Relaxed structures: YbCeSe3

Films of YbCeSe3 with (100) faces were cut to different thicknesses. Each has the bulk's composition, and bare surfaces. The in-plane lattice was held at the bulk's, and all atoms relaxed.

YbCeSe3 (Cmcm), relaxed in r2SCAN (VASP):
{"group": "Cmcm", "cell": {"a": 4.007, "b": 13.616, "c": 9.617}, "sites": [["Ce", "4c", 0, 0.2491, 0.75], ["Se", "4c", 0, 0.1035, 0.25], ["Se", "8f", 0, 0.3514, 0.0697], ["Yb", "4a", 0, 0, 0]]}

The (100) surface of YbCeSe3 (Cmcm), 4.0 Å film, relaxed in PBEsol (our DFT code):
20
Lattice="9.6141 0 0 0 13.1532 0 0 0 14.9892" pbc="T T F"
Se 4.854 2.676 5.916
Se 9.567 2.676 5.916
Se 0.047 10.477 5.916
Se 4.76 10.477 5.916
Yb 0 0 6.57
Yb 4.807 0 6.57
Se 7.211 6.337 7.11
Se 2.404 6.816 7.11
Ce 2.404 3.144 7.509
Ce 7.211 3.433 7.48
Ce 2.404 9.721 7.48
Ce 7.211 10.009 7.509
Se 2.404 0.239 7.88
Se 7.211 12.914 7.88
Yb 0 6.577 8.419
Yb 4.807 6.577 8.419
Se 0.047 3.901 9.073
Se 4.76 3.901 9.073
Se 4.854 9.253 9.073
Se 9.567 9.253 9.073

The (100) surface of YbCeSe3 (Cmcm), 4.0 Å film, relaxed in r2SCAN (VASP):
20
Lattice="9.6167 0 0 0 13.6166 0 0 0 14.9892" pbc="T T F"
Se 4.883 2.757 5.937
Se 9.543 2.757 5.937
Se 0.074 10.86 5.937
Se 4.734 10.86 5.937
Yb 0 0 6.615
Yb 4.808 0 6.615
Se 7.213 6.4 7.018
Se 2.404 7.216 7.018
Ce 2.404 3.172 7.53
Ce 7.213 3.636 7.459
Ce 2.404 9.981 7.459
Ce 7.213 10.444 7.53
Se 2.404 0.408 7.971
Se 7.213 13.208 7.971
Yb 0 6.808 8.375
Yb 4.808 6.808 8.375
Se 0.074 4.051 9.052
Se 4.734 4.051 9.052
Se 4.883 9.565 9.052
Se 9.543 9.565 9.052

The (100) surface of YbCeSe3 (Cmcm), 6.0 Å film, relaxed in PBEsol (our DFT code):
30
Lattice="9.6141 0 0 0 13.1532 0 0 0 16.9785" pbc="T T F"
Se 2.404 5.775 5.322
Se 7.211 7.378 5.322
Yb 0 6.577 6.491
Yb 4.807 6.577 6.491
Se 5.213 2.112 6.562
Se 9.209 2.112 6.562
Ce 2.404 3.239 6.611
Ce 7.211 9.915 6.611
Se 0.405 11.042 6.562
Se 4.402 11.042 6.562
Yb 0 0 8.489
Yb 4.807 0 8.489
Se 2.404 1.156 8.489
Ce 7.211 2.902 8.489
Se 0.482 4.702 8.489
Se 4.325 4.702 8.489
Se 5.289 8.451 8.489
Se 9.132 8.451 8.489
Ce 2.404 10.251 8.489
Se 7.211 11.997 8.489
Se 5.213 2.112 10.417
Se 9.209 2.112 10.417
Ce 2.404 3.239 10.367
Ce 7.211 9.915 10.367
Se 0.405 11.042 10.417
Se 4.402 11.042 10.417
Yb 0 6.577 10.488
Yb 4.807 6.577 10.488
Se 2.404 5.775 11.656
Se 7.211 7.378 11.656

The (100) surface of YbCeSe3 (Cmcm), 6.0 Å film, relaxed in r2SCAN (VASP):
30
Lattice="9.6167 0 0 0 13.6166 0 0 0 16.9785" pbc="T T F"
Se 2.404 5.866 5.248
Se 7.213 7.75 5.248
Yb 0 6.808 6.424
Yb 4.808 6.808 6.424
Se 5.235 2.257 6.541
Se 9.19 2.257 6.541
Se 0.426 11.359 6.541
Se 4.382 11.359 6.541
Ce 2.404 3.422 6.6
Ce 7.213 10.195 6.6
Yb 0 0 8.489
Yb 4.808 0 8.489
Se 2.404 1.339 8.489
Ce 7.213 3.048 8.489
Se 0.47 4.905 8.489
Se 4.338 4.905 8.489
Se 5.279 8.712 8.489
Se 9.146 8.712 8.489
Ce 2.404 10.569 8.489
Se 7.213 12.278 8.489
Se 5.235 2.257 10.437
Se 9.19 2.257 10.437
Ce 2.404 3.422 10.378
Ce 7.213 10.195 10.378
Se 0.426 11.359 10.437
Se 4.382 11.359 10.437
Yb 0 6.808 10.554
Yb 4.808 6.808 10.554
Se 2.404 5.866 11.73
Se 7.213 7.75 11.73

The (100) surface of YbCeSe3 (Cmcm), 8.0 Å film, relaxed in PBEsol (our DFT code):
40
Lattice="9.6141 0 0 0 13.1532 0 0 0 18.9677" pbc="T T F"
Se 7.211 5.685 6.176
Se 2.404 7.468 6.176
Se 5.042 2.255 6.382
Se 9.379 2.255 6.382
Se 0.235 10.898 6.382
Se 4.572 10.898 6.382
Ce 2.404 3.199 7.019
Ce 7.211 9.954 7.019
Yb 0 6.577 7.146
Yb 4.807 6.577 7.146
Yb 0 0 8.032
Yb 4.807 0 8.032
Ce 7.211 3.421 7.966
Ce 2.404 9.732 7.966
Se 2.404 1.149 8.852
Se 0.732 4.606 8.86
Se 4.075 4.606 8.86
Se 5.539 8.547 8.86
Se 8.882 8.547 8.86
Se 7.211 12.004 8.852
Se 5.539 1.97 10.107
Se 8.882 1.97 10.107
Se 7.211 5.428 10.116
Se 2.404 7.726 10.116
Se 0.732 11.183 10.107
Se 4.075 11.183 10.107
Yb 0 6.577 10.936
Yb 4.807 6.577 10.936
Ce 2.404 3.155 11.002
Ce 7.211 9.998 11.002
Yb 0 0 11.821
Yb 4.807 0 11.821
Ce 7.211 3.377 11.949
Ce 2.404 9.776 11.949
Se 0.235 4.322 12.586
Se 4.572 4.322 12.586
Se 5.042 8.832 12.586
Se 9.379 8.832 12.586
Se 2.404 0.892 12.792
Se 7.211 12.262 12.792

The (100) surface of YbCeSe3 (Cmcm), 8.0 Å film, relaxed in r2SCAN (VASP):
40
Lattice="9.6167 0 0 0 13.6166 0 0 0 18.9677" pbc="T T F"
Se 7.213 5.72 6.143
Se 2.404 7.897 6.143
Se 5.036 2.287 6.359
Se 9.389 2.287 6.359
Se 0.228 11.33 6.359
Se 4.581 11.33 6.359
Ce 2.404 3.205 7.042
Ce 7.213 10.411 7.042
Yb 0 6.808 7.078
Yb 4.808 6.808 7.078
Ce 7.213 3.53 7.889
Ce 2.404 10.087 7.889
Yb 0 0 8.086
Yb 4.808 0 8.086
Se 0.766 4.744 8.785
Se 4.042 4.744 8.785
Se 5.575 8.872 8.785
Se 8.851 8.872 8.785
Se 2.404 1.228 8.942
Se 7.213 12.388 8.942
Se 7.213 5.58 10.026
Se 2.404 8.037 10.026
Se 5.575 2.064 10.183
Se 8.851 2.064 10.183
Se 0.766 11.552 10.183
Se 4.042 11.552 10.183
Yb 0 6.808 10.882
Yb 4.808 6.808 10.882
Ce 2.404 3.278 11.078
Ce 7.213 10.338 11.078
Yb 0 0 11.89
Yb 4.808 0 11.89
Ce 7.213 3.603 11.926
Ce 2.404 10.014 11.926
Se 0.228 4.522 12.609
Se 4.581 4.522 12.609
Se 5.036 9.095 12.609
Se 9.389 9.095 12.609
Se 2.404 1.089 12.825
Se 7.213 12.528 12.825
